Relaxed structures: PtPd6Au

One point defect at a time was put into PtPd6Au: Pd vacancy (next to 4 Au and 8 Pd); Pd vacancy (next to 2 Au, 8 Pd and 2 Pt). The perfect cell has 32 atoms. Its lattice was held, and the atoms relaxed.

A neutral Pd vacancy (next to 4 Au and 8 Pd) in PtPd6Au (P4/mmm), 32-atom cell, relaxed in r2SCAN:
{"group": "I4/mmm", "cell": {"a": 7.88, "c": 15.726}, "sites": [["Au", "8h", 0.2425, 0.2425, 0], ["Pd", "2b", 0, 0, 0.5], ["Pd", "4c", 0, 0.5, 0], ["Pd", "4d", 0, 0.5, 0.25], ["Pd", "4e", 0, 0, 0.2527], ["Pd", "16n", 0, 0.2459, 0.127], ["Pd", "16n", 0, 0.2519, 0.3748], ["Pt", "8f", 0.25, 0.25, 0.25]]}

A neutral Pd vacancy (next to 4 Au and 8 Pd) in PtPd6Au (P4/mmm), 32-atom cell, relaxed in PBEsol:
{"group": "I4/mmm", "cell": {"a": 7.812, "c": 15.608}, "sites": [["Au", "8h", 0.2428, 0.2428, 0], ["Pd", "2b", 0, 0, 0.5], ["Pd", "4c", 0, 0.5, 0], ["Pd", "4d", 0, 0.5, 0.25], ["Pd", "4e", 0, 0, 0.2522], ["Pd", "16n", 0, 0.2465, 0.1268], ["Pd", "16n", 0, 0.2517, 0.3748], ["Pt", "8f", 0.25, 0.25, 0.25]]}

A neutral Pd vacancy (next to 2 Au, 8 Pd and 2 Pt) in PtPd6Au (P4/mmm), 32-atom cell, relaxed in r2SCAN:
{"group": "Imm2", "cell": {"a": 7.88, "b": 7.88, "c": 15.726}, "sites": [["Au", "4d", 0, 0.2447, 0.4994], ["Au", "4d", 0, 0.2514, 0.9975], ["Pd", "2a", 0, 0, 0.1239], ["Pd", "2a", 0, 0, 0.6298], ["Pd", "2a", 0, 0, 0.8718], ["Pd", "2b", 0, 0.5, 0.1256], ["Pd", "2b", 0, 0.5, 0.3745], ["Pd", "2b", 0, 0.5, 0.6285], ["Pd", "2b", 0, 0.5, 0.8716], ["Pd", "4c", 0.2399, 0, 0.2521], ["Pd", "4c", 0.2459, 0.5, 0.2514], ["Pd", "4c", 0.247, 0, 0.4986], ["Pd", "4c", 0.2479, 0.5, 0.4986], ["Pd", "8e", 0.2432, 0.2447, 0.3728], ["Pd", "8e", 0.2489, 0.2497, 0.1273], ["Pt", "4d", 0, 0.246, 0.2513], ["Pt", "4d", 0, 0.2526, 0.7513]]}

A neutral Pd vacancy (next to 2 Au, 8 Pd and 2 Pt) in PtPd6Au (P4/mmm), 32-atom cell, relaxed in PBEsol:
{"group": "Imm2", "cell": {"a": 7.812, "b": 7.812, "c": 15.608}, "sites": [["Au", "4d", 0, 0.2446, 0.4987], ["Au", "4d", 0, 0.2509, 0.9983], ["Pd", "2a", 0, 0, 0.1249], ["Pd", "2a", 0, 0, 0.6287], ["Pd", "2a", 0, 0, 0.8724], ["Pd", "2b", 0, 0.5, 0.126], ["Pd", "2b", 0, 0.5, 0.3739], ["Pd", "2b", 0, 0.5, 0.6277], ["Pd", "2b", 0, 0.5, 0.8725], ["Pd", "4c", 0.2417, 0, 0.2521], ["Pd", "4c", 0.2471, 0.5, 0.2511], ["Pd", "4c", 0.2475, 0, 0.4987], ["Pd", "4c", 0.2478, 0.5, 0.4989], ["Pd", "8e", 0.2445, 0.2454, 0.373], ["Pd", "8e", 0.2497, 0.2497, 0.1271], ["Pt", "4d", 0, 0.2461, 0.2513], ["Pt", "4d", 0, 0.2524, 0.7512]]}
